Relaxed structures: Ga5N3As2

In Ga5N3As2, every Ga atom was replaced by Al or In. Each began in the structure of Ga5N3As2, and the atoms and the lattice relaxed within its symmetry.

Al5N3As2 (R3m), held on the lattice of Ga5N3As2, relaxed in r2SCAN (VASP):
{"group": "R3m", "cell": {"a": 3.503, "c": 43.814}, "sites": [["Al", "3a", 0, 0, 0.0044], ["Al", "3a", 0, 0, 0.1992], ["Al", "3a", 0, 0, 0.3939], ["Al", "3a", 0, 0, 0.6152], ["Al", "3a", 0, 0, 0.7834], ["As", "3a", 0, 0, 0.1435], ["As", "3a", 0, 0, 0.5588], ["N", "3a", 0, 0, 0.3506], ["N", "3a", 0, 0, 0.7401], ["N", "3a", 0, 0, 0.9609]]}
